Relaxed structures from a DFT study of interstitial Ru in BeO (P63mc)

They can include metastable forms and reference structures, such as a clean host or a free molecule. Learned potentials proposed many of the starting structures, and made any amorphous part.

A periodic cell (Be112O112Ru, charge +3, net moment 1 μB), relaxed in r2SCAN:
225
Lattice="-1.3454 11.6517 -4.3705 -9.4179 6.991 4.3705 9.4179 -2.3303 8.741" pbc="T T T"
Ru -1.346 11.654 -3.733
O -1.345 8.561 -2.712
O -4.02 13.2 -2.709
O -2.654 10.898 -2.477
O -0.036 10.896 -2.477
Be -1.345 9.989 -1.968
Be -2.783 12.485 -1.966
O 0 3.185 -0.623
O -1.348 5.444 -0.538
O -2.687 7.769 -0.527
O -0.004 7.766 -0.527
O -4.041 10.095 -0.511
O 1.349 10.093 -0.512
O -5.377 12.432 -0.527
O -6.721 14.756 -0.539
O -1.346 10.07 -0.404
O -2.713 12.444 -0.399
Be -1.359 3.908 0.004
Be -2.685 6.218 0.004
Be 0.002 6.216 0.007
Be -4.022 8.546 0.012
Be 1.338 8.54 0.014
Be -5.374 10.885 0.01
Be 2.68 10.88 0.009
Be -6.723 13.209 -0.001
Be -8.061 15.513 -0.001
Be -1.343 8.511 0.068
Be -2.706 10.864 0.077
Be 0.015 10.861 0.078
Be -4.063 13.225 0.064
Be -1.345 13.228 0.078
O -1.334 3.874 1.648
O 1.335 3.871 1.649
O -5.335 6.22 1.621
O -6.685 8.569 1.607
O 3.99 8.551 1.621
O -8.047 10.911 1.618
O -9.419 13.217 1.646
O -6.727 13.22 1.647
O -8.08 15.551 1.64
O -4.022 3.88 1.651
O -2.673 6.208 1.655
O 0.004 6.206 1.657
O 2.682 6.209 1.655
O -4.024 8.543 1.661
O -1.344 8.524 1.692
O 1.33 8.539 1.661
O -5.377 10.885 1.658
O -2.696 10.87 1.698
O 0.004 10.869 1.699
O 2.682 10.879 1.657
O -4.052 13.218 1.69
O -1.346 13.218 1.708
O -5.387 15.543 1.652
O 0.001 1.515 1.897
Be -2.684 3.119 2.201
Be 0 3.14 2.217
Be 2.685 3.112 2.203
Be -3.99 5.434 2.187
Be -1.334 5.44 2.194
Be 1.339 5.436 2.194
Be 4.006 5.404 2.186
Be -5.34 7.774 2.178
Be -2.683 7.76 2.207
Be -0.003 7.757 2.208
Be 2.646 7.76 2.189
Be -6.704 10.131 2.177
Be -4.035 10.097 2.206
Be -1.346 10.086 2.217
Be 1.341 10.09 2.205
Be 3.997 10.104 2.175
Be -5.392 12.436 2.196
Be -2.701 12.425 2.203
Be 0.009 12.423 2.203
Be -8.058 12.469 2.184
Be -9.408 14.757 2.198
Be -6.729 14.764 2.181
Be -4.053 14.764 2.188
Be -8.047 17.073 2.21
Be 1.438 0.83 2.406
Be 6.599 8.472 3.462
O -6.661 5.402 3.747
O 5.317 7.731 3.746
O -8.047 7.785 3.684
O 4.031 0.78 3.844
O -2.687 3.111 3.85
O 5.377 3.111 3.836
O -4.027 5.44 3.836
O -1.342 5.434 3.848
O 1.345 5.432 3.847
O 4.032 5.43 3.835
O -5.393 7.765 3.83
O 2.684 7.766 3.838
O -6.738 10.09 3.831
O -4.048 10.09 3.849
O 1.353 10.09 3.849
O 4.05 10.094 3.828
O -8.071 12.433 3.834
O -5.398 12.42 3.839
O -2.701 12.418 3.842
O 0.009 12.419 3.842
O -6.74 14.758 3.828
O 0 3.119 3.872
O 2.686 3.106 3.852
O -2.696 7.762 3.851
O 0.001 7.758 3.855
O -1.347 10.089 3.858
O -4.048 14.761 3.851
O 1.367 0.791 3.972
Be -4.052 13.176 4.345
Be -1.346 13.15 4.33
Be 1.361 13.175 4.344
Be -5.419 15.546 4.341
Be 2.717 1.571 4.435
Be 5.374 1.564 4.365
Be -4.033 3.888 4.372
Be -1.347 3.891 4.39
Be 1.348 3.889 4.39
Be 4.034 3.883 4.374
Be -5.355 6.219 4.371
Be -2.683 6.214 4.375
Be 0.001 6.211 4.377
Be 2.686 6.211 4.369
Be 5.371 6.191 4.369
Be -4.028 8.543 4.377
Be -1.345 8.537 4.378
Be 1.34 8.539 4.377
Be 4.011 8.547 4.37
Be -6.673 8.576 4.395
Be -8.058 10.897 4.376
Be -5.382 10.874 4.375
Be -2.696 10.857 4.374
Be 0.003 10.856 4.372
Be 2.687 10.868 4.372
Be 5.329 10.908 4.393
Be -6.734 13.209 4.372
O 6.687 -0.751 5.976
O 5.38 1.564 6.017
O 4.039 3.891 6.025
O 6.722 3.904 6.015
O -5.399 6.215 6.011
O -2.692 6.212 6.031
O 0.001 6.211 6.045
O 2.692 6.215 6.027
O 5.388 6.232 6.01
O -6.743 8.536 6.033
O -4.048 8.538 6.021
O -1.346 8.541 6.027
O 1.35 8.542 6.026
O 4.055 8.543 6.011
O -5.399 10.858 6.024
O -2.701 10.861 6.024
O 0.005 10.865 6.022
O 2.707 10.861 6.019
O -4.058 13.165 5.994
O -1.345 13.159 5.983
O 1.368 13.166 5.993
O 2.707 1.564 6.061
O -1.348 3.888 6.055
O 1.348 3.888 6.055
O -2.724 15.52 6.079
Be -1.345 14.664 6.311
Be 6.705 0.812 6.543
Be 5.383 3.115 6.549
Be -4.044 5.44 6.544
Be -1.352 5.445 6.54
Be 1.353 5.445 6.539
Be 4.043 5.441 6.543
Be -2.696 7.773 6.543
Be 0 7.78 6.54
Be 2.694 7.772 6.542
Be -1.347 10.094 6.548
Be 1.351 10.094 6.549
Be -2.709 12.39 6.544
Be 0.017 12.391 6.544
Be -4.223 14.654 6.457
Be 4.044 0.778 6.565
Be 0 3.111 6.561
Be 2.708 3.111 6.559
Be 8.057 3.15 6.554
Be 6.716 5.438 6.567
Be -5.373 7.763 6.568
Be 5.357 7.754 6.58
Be -4.046 10.087 6.557
Be 4.033 10.089 6.568
Be 2.722 12.396 6.555
O 8.048 -1.536 8.053
O -1.345 14.732 8.055
O 4.055 0.767 8.209
O 6.738 0.771 8.199
O 2.704 3.108 8.222
O 5.395 3.104 8.198
O -4.05 5.444 8.192
O -1.346 5.442 8.247
O 1.348 5.442 8.247
O 4.052 5.441 8.191
O -2.698 7.781 8.191
O 0.001 7.781 8.21
O 2.701 7.781 8.19
O -1.348 10.114 8.198
O 1.348 10.111 8.197
O -2.69 12.439 8.197
O -0.002 12.44 8.198
O 0 3.114 8.26
Be 0.001 6.25 8.646
Be 5.385 1.56 8.74
Be -1.375 3.874 8.657
Be 1.376 3.873 8.654
Be 4.074 3.894 8.711
Be -2.739 6.246 8.691
Be 2.742 6.245 8.692
Be -1.366 8.572 8.705
Be 1.369 8.571 8.706
Be -2.699 10.872 8.735
Be 0.003 10.872 8.734
Be -1.346 13.144 8.762
O 0.001 6.256 10.448
O -1.37 8.584 10.358
O 1.38 3.867 10.45
Be -1.428 5.49 10.682
Be 1.43 5.488 10.683
Be 2.876 3.003 10.827
Be 0 7.98 10.825
Be 1.474 3.812 12.206
Be 0.001 6.365 12.208

A periodic cell (Be52O52Ru), relaxed in r2SCAN with forces of up to 0.17 eV/Å left:
105
Lattice="6.7271 6.991 0 -2.6908 9.3213 0 4.0363 2.3303 8.741" pbc="T T T"
Be 1.349 3.889 0.014
Be 1.347 8.617 0.02
Be 4.075 8.607 0.035
O 4.045 13.117 1.548
O 4.053 3.876 1.619
O 0.012 6.172 1.61
O 2.68 6.228 1.635
O 5.359 6.208 1.574
O 1.362 8.565 1.641
O 6.754 8.55 1.631
O 0.068 10.901 1.573
O 2.719 10.853 1.636
O 5.418 10.858 1.646
O 1.359 3.866 1.666
O -1.34 8.471 1.673
O 4.07 8.566 1.655
Be 3.929 14.637 2.015
Be 4.005 5.419 2.112
Be 0.124 7.682 2.077
Be 5.405 7.761 2.149
Be -1.28 10.167 2.055
Be 2.715 3.103 2.166
Be 1.359 5.418 2.168
Be 2.724 7.779 2.168
Be 1.377 10.106 2.184
Be 4.069 10.099 2.19
Be 6.747 10.08 2.212
Be 2.695 12.393 2.157
Be 5.387 12.404 2.153
Be 5.468 15.4 3.476
O 3.855 14.488 3.567
O 5.742 17.015 3.552
O 0.083 7.675 3.719
O 5.269 7.661 3.722
O 2.694 3.09 3.827
O 1.35 5.437 3.817
O 3.943 5.362 3.778
O 2.7 7.762 3.813
O 1.429 10.077 3.829
O 4.083 10.093 3.841
O 2.667 12.351 3.82
O 5.379 12.43 3.804
O 6.74 10.178 3.892
Be 5.247 6.089 4.143
Be 4.03 3.833 4.349
Be 2.673 6.22 4.341
Be 1.359 8.537 4.339
Be 4.05 8.524 4.346
Be 0.068 10.85 4.346
Be 4.002 13.142 4.325
Be 6.731 13.19 4.348
Be 1.395 3.934 4.37
Be 2.721 10.841 4.372
Be 5.369 10.935 4.383
Ru 7.003 7.059 4.793
Be 6.808 9.028 4.904
O 4.055 3.91 6.004
O 2.716 6.237 5.99
O 5.402 6.27 6.032
O 1.365 8.559 5.989
O 4.025 8.578 6.005
O 9.453 8.589 6.024
O 2.706 10.894 6.026
O 8.087 10.93 6.034
O 5.347 11.007 6.031
O 6.75 13.232 5.991
O 4.025 13.261 5.993
O 5.461 15.551 6.248
O 6.521 8.909 6.407
Be 4.057 5.462 6.535
Be 2.704 7.789 6.518
Be 1.358 10.111 6.537
Be 2.7 12.449 6.541
Be 5.372 12.524 6.534
Be 8.104 12.481 6.545
Be 6.77 14.776 6.542
Be 2.708 3.144 6.552
Be 8.089 7.845 6.578
Be 5.337 7.861 6.636
Be 4.051 10.138 6.551
Be 4.077 14.773 6.601
Be 6.685 10.368 6.744
O 4.054 5.448 8.189
O 6.717 5.454 8.22
O 2.715 7.771 8.165
O 8.065 7.823 8.225
O 4.058 10.115 8.211
O 9.433 10.132 8.195
O 2.706 12.428 8.206
O 5.395 12.477 8.18
O 8.105 12.468 8.195
O 6.752 14.754 8.198
O 8.084 17.092 8.191
O 5.367 7.767 8.254
O 6.745 10.239 8.333
Be 4.051 3.903 8.72
Be 4.037 8.539 8.723
Be 6.722 8.606 8.72
Be 9.411 8.572 8.699
Be 2.698 10.864 8.707
Be 4.065 13.237 8.71
Be 6.751 13.224 8.733
Be 9.446 13.218 8.727
Be 8.086 15.506 8.681
Be 5.398 15.556 8.696

A periodic cell (Be52O52Ru, charge -2), relaxed in r2SCAN with forces of up to 0.13 eV/Å left:
105
Lattice="6.7271 6.991 0 -2.6908 9.3213 0 4.0363 2.3303 8.741" pbc="T T T"
Be 0.002 6.224 0.007
Be 0.1 1.516 0.078
O -1.384 7.88 1.49
O 0.578 11.258 1.49
O 1.368 3.878 1.638
O 4.089 4.037 1.634
O 2.719 6.207 1.641
O 5.388 6.279 1.631
O 1.444 8.442 1.607
O 3.966 8.537 1.639
Ru -0.574 9.668 1.635
O 2.827 10.832 1.637
O 5.368 10.975 1.634
O 3.929 13.124 1.635
O 0.092 6.092 1.651
O 6.35 8.801 1.721
Be 2.645 12.395 2.145
Be 5.35 12.488 2.143
Be 3.996 14.71 2.148
Be 2.749 3.176 2.158
Be 1.4 5.405 2.175
Be 4.072 5.497 2.167
Be 0.02 7.639 2.207
Be 2.693 7.742 2.175
Be 5.255 7.803 2.19
Be 1.467 10.139 2.209
Be 4.093 10.098 2.166
Be 6.672 10.252 2.186
Be 7.456 8.158 2.545
O 2.68 3.133 3.818
O 1.363 5.442 3.84
O 4.033 5.477 3.824
O 2.677 7.771 3.844
O 4.051 10.109 3.824
O 2.669 12.438 3.813
O 5.371 12.461 3.808
O 4.013 14.788 3.813
O 0.005 7.738 3.866
O 5.336 7.793 3.869
O 1.374 10.112 3.863
O 6.709 10.163 3.864
O 7.902 7.883 4.084
Be 4.017 3.913 4.325
Be -0.037 10.893 4.318
Be 4.028 13.239 4.32
Be 5.363 15.583 4.312
Be 1.35 3.902 4.38
Be 2.691 6.228 4.377
Be 5.37 6.235 4.368
Be 1.327 8.557 4.356
Be 4 8.562 4.371
Be 2.697 10.889 4.351
Be 5.364 10.922 4.359
Be 6.729 13.203 4.371
Be 6.604 8.636 4.529
O 3.994 3.93 5.938
O 4.052 13.24 5.941
O 2.687 6.235 6.023
O 5.364 6.238 6.006
O 4.01 8.547 6.004
O 1.334 8.554 6.007
O 9.413 8.582 6.002
O 2.693 10.876 5.962
O 5.371 10.902 5.986
O 8.064 10.892 6.024
O 6.738 13.216 6.002
O 5.379 15.556 6
O 6.659 8.595 6.11
Be 2.669 12.464 6.413
Be 8.067 7.793 6.538
Be 1.331 10.124 6.524
Be 4.031 10.11 6.521
Be 5.381 12.45 6.518
Be 4.032 14.784 6.524
Be 6.711 14.776 6.543
Be 2.701 3.131 6.56
Be 4.033 5.44 6.565
Be 2.671 7.79 6.56
Be 5.342 7.776 6.59
Be 6.707 10.146 6.587
Be 8.074 12.444 6.559
O 2.617 12.488 7.925
O 6.721 5.487 8.133
O 4.07 10.056 8.111
O 5.44 12.428 8.111
O 8.031 17.095 8.137
O 4.036 5.455 8.207
O 2.681 7.789 8.198
O 5.379 7.768 8.209
O 8.07 7.797 8.18
O 6.73 10.117 8.194
O 9.421 10.127 8.203
O 8.093 12.441 8.194
O 6.715 14.764 8.186
Be 5.389 6.201 8.722
Be 6.729 8.563 8.725
Be 9.431 8.579 8.709
Be 2.72 10.895 8.681
Be 5.335 10.903 8.732
Be 8.071 10.884 8.731
Be 4.047 13.19 8.684
Be 6.727 13.208 8.735
Be 9.427 13.227 8.733
Be 5.371 15.555 8.733
Be 8.053 15.563 8.74

A periodic cell (Be52O52Ru, charge -4), relaxed in r2SCAN with forces of up to 0.30 eV/Å left:
105
Lattice="6.7271 6.991 0 -2.6908 9.3213 0 4.0363 2.3303 8.741" pbc="T T T"
Be 0.047 1.567 0.031
Be 4.09 13.21 0.027
Be 1.281 8.513 0.092
Be 4.206 8.427 0.25
O 3.895 10.016 0.324
Be 2.669 11.065 0.256
O 1.371 3.874 1.628
O 4.047 3.923 1.623
O 0.016 6.246 1.626
O 2.704 6.207 1.63
O -1.333 8.554 1.641
O -0.019 10.869 1.643
O 5.442 6.177 1.659
O 6.746 8.523 1.674
O 1.362 8.574 1.673
O 4.051 13.215 1.671
O 4.11 8.353 1.823
O 5.436 10.896 1.803
O 2.554 11.014 1.832
Be 2.726 3.113 2.142
Be 1.351 5.43 2.116
Be 4.071 10.105 2.051
Be 4.071 5.437 2.157
Be 2.7 7.749 2.214
Be 0.009 7.795 2.173
Be -1.339 10.108 2.219
Be 6.709 10.106 2.167
Be 5.396 12.394 2.163
Be 4.074 14.744 2.22
Be 5.449 7.697 2.29
Be 1.312 10.137 2.265
Be 2.685 12.507 2.274
O 2.781 3.092 3.726
O 1.353 5.434 3.7
O 4.096 5.406 3.749
O 0.017 7.846 3.744
O 2.664 7.802 3.781
O 8.083 7.792 3.837
O 4.012 10.077 3.812
O 6.72 10.062 3.779
O 5.362 12.434 3.773
O 4.069 14.755 3.848
O 5.42 7.732 3.898
O 1.344 10.107 3.864
O 2.726 12.459 3.882
Be 1.388 3.817 4.234
Be 6.692 13.268 4.243
Be 2.751 6.238 4.26
Be 5.365 10.863 4.263
Be 4.054 3.882 4.373
Be 5.398 6.193 4.45
Be 4.032 8.541 4.415
Be 1.344 8.553 4.384
Be 6.75 8.557 4.436
Be 2.71 10.869 4.369
Be 4.081 13.215 4.43
Be 0.008 10.895 4.456
Be 5.405 15.551 4.46
O 3.159 6.46 5.691
O 8.174 10.392 5.679
O 6.343 13.529 5.684
O 5.344 10.883 5.906
O 4.091 3.863 5.99
O 1.399 8.558 5.993
O 4.121 8.632 6.016
O 2.707 10.873 6.021
O 5.266 15.653 6.014
O 6.783 17.709 6.013
O 5.453 6.193 6.061
O 6.696 8.57 6.062
O 4.007 13.187 6.057
Be 6.816 10.27 6.394
Be 5.595 12.417 6.421
Ru 8.137 12.448 6.4
Be 5.386 7.772 6.523
Be 8.096 7.794 6.517
Be 1.348 10.067 6.53
Be 4.065 10.105 6.506
Be 2.7 12.425 6.538
Be 4.085 14.773 6.539
Be 3.916 5.409 6.556
Be 2.513 7.546 6.591
Be 2.607 3.649 6.694
Be 7.148 14.396 6.689
Be 6.99 11.789 7.879
O 4.095 5.419 8.249
O 6.768 5.43 8.231
O 5.404 7.776 8.215
O 8.088 7.811 8.224
O 4.058 10.113 8.215
O 2.723 12.419 8.22
Be 9.169 13.031 8.205
O 8.113 17.078 8.219
O 2.721 7.788 8.25
O 9.486 10.066 8.303
O 6.74 10.161 8.326
O 5.442 12.414 8.314
O 6.742 14.815 8.296
Be 5.382 6.211 8.723
Be 4.038 8.517 8.717
Be 9.471 8.522 8.725
Be 6.739 8.551 8.724
Be 2.701 10.875 8.73
Be 4.048 13.21 8.735
Be 5.396 15.582 8.708

A periodic cell (Be52O52Ru, charge -1, net moment 1 μB), relaxed in r2SCAN with forces of up to 0.30 eV/Å left:
105
Lattice="6.7271 6.991 0 -2.6908 9.3213 0 4.0363 2.3303 8.741" pbc="T T T"
Be -0.02 1.537 0.014
Be 5.387 6.201 0.02
Be -1.353 8.558 0.016
Be -0.017 10.873 0.021
Be 3.995 13.21 0.002
O -0.377 6.31 1.413
O 1.236 3.729 1.513
O 3.065 6.392 1.459
O 4.011 3.871 1.63
O 1.348 8.539 1.637
O 5.367 10.905 1.632
Be 0.638 5.233 1.706
O 5.473 6.208 1.663
O 6.708 8.51 1.655
O -1.321 8.566 1.661
O 4.073 8.614 1.652
O -0.014 10.885 1.662
O 2.667 10.872 1.651
O 3.918 13.215 1.653
Be 2.729 7.779 2.142
Be 2.651 3.136 2.189
Be 4.118 5.436 2.162
Be 0.042 7.696 2.185
Be 5.374 7.759 2.181
Be 6.67 10.024 2.191
Be -1.346 10.091 2.193
Be 1.328 10.091 2.177
Be 4.025 10.121 2.175
Be 2.625 12.416 2.184
Be 5.207 12.455 2.177
Be 4.072 14.771 2.192
Ru 1.975 5.575 2.982
O 0.003 7.768 3.845
O 8.076 7.762 3.846
O 6.684 10.026 3.826
O 1.343 10.09 3.828
O 4.05 10.149 3.836
O 2.643 12.425 3.84
O 5.276 12.457 3.809
O 4.087 14.764 3.849
O 2.676 3.067 3.853
O 4.227 5.452 3.915
O 5.395 7.768 3.852
O 2.774 7.895 3.872
Be 4.01 3.892 4.389
Be 5.491 6.232 4.409
Be 1.355 8.54 4.369
Be 6.722 8.519 4.383
Be 4.093 8.632 4.377
Be 0.01 10.854 4.378
Be 2.679 10.881 4.36
Be 5.4 10.919 4.362
Be 3.976 13.21 4.376
Be 6.576 13.224 4.447
Be 5.408 15.541 4.38
Be 3.05 6.429 4.51
Be 7.998 10.74 4.485
O 7.668 12.207 4.612
O 4.01 3.868 6.036
O 2.747 6.25 6.036
O 1.33 8.545 6.014
O 6.698 8.522 6.035
O 4.049 8.574 6.035
O 2.68 10.881 6.009
O 5.391 10.907 6.011
O 3.976 13.211 6.025
O 5.36 15.564 6.021
O 6.75 17.828 6.025
O 5.392 6.228 6.063
O 8.091 10.679 6.155
Be 7.995 12.388 6.195
O 6.554 13.319 6.15
Be 2.66 7.779 6.54
Be 8.072 7.77 6.546
Be 4.041 10.141 6.525
Be 2.698 3.048 6.616
Be 4.026 5.416 6.566
Be 5.372 7.773 6.581
Be 1.351 10.084 6.556
Be 6.71 10.076 6.592
Be 2.662 12.431 6.562
Be 5.329 12.456 6.601
Be 4.04 14.76 6.554
Be 6.687 14.797 6.597
O 2.618 7.754 8.135
O 3.994 5.41 8.179
O 6.724 5.426 8.188
O 8.09 7.752 8.162
O 4.015 10.144 8.151
O 6.687 10.117 8.197
O 2.673 12.434 8.215
O 5.339 12.426 8.237
O 8.04 12.427 8.199
O 6.702 14.783 8.23
O 8.081 17.086 8.208
O 5.339 7.774 8.256
O 9.422 10.069 8.252
Be 3.908 8.608 8.592
Be 5.358 6.151 8.66
Be 6.768 8.573 8.71
Be 5.367 10.877 8.74
Be 8.059 10.904 8.717
Be 6.722 13.197 8.708
Be 9.354 13.189 8.676
Be 5.365 15.542 8.735

A periodic cell (Be52O52Ru, charge -1, net moment 1 μB), relaxed in r2SCAN with forces of up to 0.19 eV/Å left:
105
Lattice="6.7271 6.991 0 -2.6908 9.3213 0 4.0363 2.3303 8.741" pbc="T T T"
Be -0.057 1.265 0.015
Be 1.378 8.535 0.006
Be 2.675 10.899 0
Ru 3.306 15.087 0.623
O 1.371 3.851 1.645
O 0.03 6.171 1.644
O 2.684 6.187 1.635
O 4.045 8.56 1.63
O 0.007 10.839 1.64
O 5.419 10.808 1.643
O 2.696 10.863 1.65
O 4.039 3.86 1.663
O -1.244 8.503 1.724
O 1.392 8.525 1.653
O 6.747 8.502 1.672
O 4.135 13.062 1.74
Be 2.704 3.065 2.17
Be 1.358 5.405 2.171
Be 0.07 7.721 2.185
Be 2.734 7.741 2.173
Be 6.757 10.048 2.157
Be -1.33 10.053 2.195
Be 1.359 10.079 2.173
Be 4.052 10.091 2.181
Be 5.452 12.333 2.204
Be 2.719 12.411 2.187
Be 3.976 5.408 2.288
Be 5.371 7.801 2.261
O 5.247 6.273 2.378
Be 4.252 14.593 2.41
O 2.689 3.055 3.828
O 1.34 5.424 3.812
O 0.041 7.724 3.826
O 2.73 7.733 3.815
O 1.354 10.07 3.82
O 4.041 10.098 3.82
O 6.747 10.085 3.805
O 2.705 12.422 3.826
O 3.92 5.342 3.945
O 8.082 7.737 3.854
O 5.386 7.881 3.944
O 5.421 12.372 3.859
O 4.139 14.676 3.958
Be 5.36 6.208 4.183
Be 1.336 3.878 4.311
Be 1.378 8.493 4.331
Be 2.71 10.871 4.33
Be 4.041 3.839 4.376
Be 2.671 6.181 4.407
Be 4.035 8.556 4.404
Be 6.735 8.559 4.38
Be 0.006 10.843 4.357
Be 5.402 10.836 4.365
Be 4.071 13.14 4.414
Be 6.742 13.173 4.371
Be 5.439 15.502 4.397
O 1.351 8.468 5.931
O 2.743 10.88 5.934
O 8.028 10.901 5.92
O 4.083 3.856 5.988
O 2.69 6.185 6.039
O 5.396 6.201 6.002
O 4.02 8.535 6.044
O 6.732 8.557 6.002
O 9.423 8.552 6.032
O 5.388 10.852 6.014
O 4.062 13.169 6.037
O 6.722 13.185 6.011
O 5.404 15.507 6.013
Be 2.688 3.218 6.393
Be 1.418 10.041 6.427
Be 5.383 7.737 6.527
Be 8.038 7.723 6.467
Be 6.728 10.097 6.522
Be 2.712 12.397 6.535
Be 4.031 14.74 6.538
Be 6.745 14.737 6.528
Be 4.074 5.412 6.565
Be 2.697 7.732 6.565
Be 4.047 10.079 6.565
Be 5.394 12.404 6.563
Be 8.067 12.432 6.55
O 1.786 9.791 7.875
O 9.277 10.46 7.941
O 7.909 7.75 8.065
O 4.084 5.382 8.203
O 6.762 5.419 8.199
O 2.758 7.645 8.213
O 5.368 7.729 8.194
Be 8.881 9.028 8.212
O 4.15 10.071 8.216
O 6.755 10.093 8.192
O 2.747 12.384 8.165
O 5.399 12.413 8.21
O 8.026 12.5 8.204
O 6.734 14.742 8.171
Be 2.735 10.823 8.65
Be 5.386 6.155 8.72
Be 4.051 8.501 8.726
Be 6.654 8.512 8.736
Be 8.014 11.008 8.733
Be 9.481 13.13 8.724
Be 4.043 13.192 8.722
Be 8.148 15.438 8.669
Be 5.417 15.556 8.734

A periodic cell (Be52O52Ru, charge -1, net moment 1 μB), relaxed in r2SCAN with forces of up to 0.24 eV/Å left:
105
Lattice="6.7271 6.991 0 -2.6908 9.3213 0 4.0363 2.3303 8.741" pbc="T T T"
Be -0.034 1.45 0.012
Be -1.381 8.541 0
Be 0.064 10.715 0.029
Be 1.348 13.149 0.028
Be 1.453 3.471 0.078
Be 2.761 6.306 0.106
O 1.319 5.825 0.187
Be -0.112 6.363 0.152
O 1.379 3.784 1.637
O -1.354 8.545 1.641
O 2.693 10.861 1.634
O 5.395 10.896 1.628
O 3.999 13.188 1.648
O 4.038 3.854 1.665
O 5.409 6.198 1.657
O 1.356 8.506 1.65
O 6.728 8.512 1.664
O 4.069 8.568 1.652
O 0.026 10.806 1.667
O -0.163 6.293 1.791
O 2.847 6.277 1.757
Be 1.349 5.481 1.856
Be 4.055 10.122 2.148
Be 6.73 10.106 2.149
Be 2.712 3.059 2.208
Be 4.07 5.415 2.21
Be 5.39 7.745 2.185
Be -0.023 7.792 2.247
Be 2.718 7.776 2.206
Be -1.328 10.067 2.177
Be 1.368 10.061 2.195
Be 2.681 12.413 2.188
Be 5.332 12.436 2.232
Be 4.048 14.74 2.175
O 2.688 3.085 3.826
O 4.03 5.397 3.818
O 1.349 5.455 3.802
O 8.104 7.741 3.792
O 2.682 7.784 3.824
O 1.372 10.086 3.828
O 4.048 10.14 3.77
O 6.734 10.151 3.752
O 2.69 12.422 3.832
O 4.064 14.732 3.799
O 0.001 7.794 3.876
O 5.397 7.769 3.867
O 5.366 12.422 3.864
Be 6.841 8.607 4.22
Be 1.367 3.934 4.32
Be 5.387 6.138 4.338
Be 2.684 6.204 4.311
Be 3.986 8.593 4.258
Be 5.394 10.887 4.335
Be 6.748 13.202 4.34
Be 4.026 3.851 4.369
Be 1.345 8.551 4.391
Be 0.011 10.854 4.416
Be 2.69 10.88 4.364
Be 4.036 13.192 4.392
Be 5.37 15.534 4.391
O 3.926 8.748 5.833
O 6.961 8.819 5.776
O 5.35 5.797 5.853
O 3.997 3.782 6.01
O 2.714 6.234 5.997
O 1.337 8.538 6.028
Be 5.498 8.53 6.049
O 5.414 10.848 6.006
O 2.676 10.898 6.008
O 8.137 10.966 5.998
O 4.069 13.106 6.035
O 6.734 13.212 6.019
O 5.322 15.5 6.027
O 6.79 17.862 5.99
Be 2.678 3.019 6.527
Be 3.973 5.281 6.493
Be 2.725 7.801 6.53
Be 1.301 10.103 6.539
Be 6.857 10.221 6.541
Be 2.677 12.406 6.548
Be 8.102 12.479 6.536
Be 3.979 10.185 6.555
Be 5.415 12.405 6.553
Be 4.026 14.662 6.583
Be 6.708 14.78 6.55
Be 7.479 7.583 6.711
Ru 5.147 7.145 7.299
O 3.983 5.279 8.234
O 2.693 7.792 8.218
O 9.399 10.039 8.209
O 6.798 10.134 8.183
O 3.991 10.153 8.192
O 5.437 12.344 8.203
O 2.681 12.391 8.213
O 8.099 12.444 8.199
O 6.736 14.742 8.202
O 8.059 17.069 8.209
O 8.036 7.731 8.258
O 4.169 14.516 8.275
Be 9.395 8.496 8.719
Be 5.409 10.815 8.736
Be 8.112 10.893 8.734
Be 6.741 13.188 8.727
Be 9.44 13.205 8.736
Be 8.052 15.522 8.737

A periodic cell (Be52O52Ru, charge +5, net moment 3 μB), relaxed in HSE06:
105
Lattice="6.7271 6.991 0 -2.6908 9.3213 0 4.0363 2.3303 8.741" pbc="T T T"
Be 1.35 3.895 0.015
Be -0.008 6.204 0.003
Be 2.675 6.22 0.007
Be 1.342 8.543 0.01
Be 3.973 8.582 0.044
Be 2.688 10.869 0.021
Be 5.371 10.877 0.008
Be 1.337 13.186 0.019
Be 0.048 10.888 0.068
Be 4.034 13.14 0.06
Ru 6.716 6.99 0.741
O -0.015 6.223 1.646
O 1.338 3.875 1.664
O 4.035 3.89 1.699
O 2.694 6.213 1.651
O 1.321 8.546 1.677
O 4.029 8.546 1.673
O 0.004 10.87 1.738
O 2.676 10.873 1.731
O 5.388 10.865 1.653
O 4.018 13.188 1.716
O 5.407 6.241 1.848
O 6.717 8.495 1.851
O -1.415 8.577 1.859
Be 2.675 3.133 2.2
Be 1.335 5.444 2.183
Be 3.952 5.418 2.217
Be 0.061 7.705 2.219
Be 2.669 7.755 2.19
Be 1.351 10.074 2.178
Be 4.053 10.107 2.193
Be 6.725 10.188 2.22
Be 2.67 12.419 2.17
Be 5.405 12.407 2.201
Be 5.218 7.857 2.422
Be -1.225 10.176 2.436
Be 4.021 14.587 2.42
O 1.337 5.444 3.832
O -0.02 7.748 3.842
O 2.683 7.764 3.827
O 4.054 10.082 3.849
O 6.728 10.101 3.842
O 5.394 12.418 3.84
O 2.681 3.119 3.893
O 4.026 5.45 3.861
O 5.355 7.776 3.945
O 4.033 14.74 3.945
O 8.075 7.778 3.975
O 1.334 10.097 4.028
O 2.683 12.427 4.03
Be 2.75 10.833 4.22
Be 3.984 3.943 4.293
Be 1.3 3.926 4.364
Be 2.656 6.226 4.371
Be 5.374 6.22 4.434
Be 1.33 8.419 4.358
Be 3.995 8.529 4.42
Be 6.688 8.583 4.434
Be -0.051 10.92 4.372
Be 5.406 10.88 4.378
Be 4.148 13.215 4.413
Be 6.729 13.184 4.399
Be 5.395 15.502 4.441
Be 1.353 10.028 5.871
Be 2.732 12.439 5.872
O 2.655 6.246 6.013
O 5.4 6.228 6.045
O 1.319 8.502 6.007
O 4.015 8.513 6.034
O 6.684 8.567 6.046
O 5.415 10.88 6.015
O 8.055 10.897 6.02
O 4.063 13.191 6.037
O 4.035 3.912 6.116
O 9.402 8.54 6.12
O 2.709 10.852 6.112
O 6.717 13.2 6.051
O 5.364 15.488 6.052
Be 2.622 3.16 6.351
Be 4.016 5.663 6.505
Be 7.861 7.649 6.515
Be 4.219 9.995 6.5
Be 2.659 7.777 6.587
Be 5.364 7.77 6.595
Be 6.731 10.114 6.586
Be 5.402 12.417 6.595
Be 8.051 12.455 6.577
Be 4.024 14.725 6.603
Be 6.711 14.728 6.596
Be 2.787 10.812 7.746
Be 4.125 4.02 7.762
Be 9.342 8.398 7.761
O 4.034 5.494 8.135
O 8.026 7.724 8.141
O 4.079 10.076 8.13
O 6.714 5.403 8.25
O 2.666 7.781 8.229
O 5.376 7.767 8.227
O 6.744 10.104 8.229
O 9.472 10.065 8.158
O 8.07 12.42 8.235
O 2.65 12.389 8.274
O 5.369 12.425 8.252
O 6.729 14.762 8.254
O 8.079 17.134 8.269
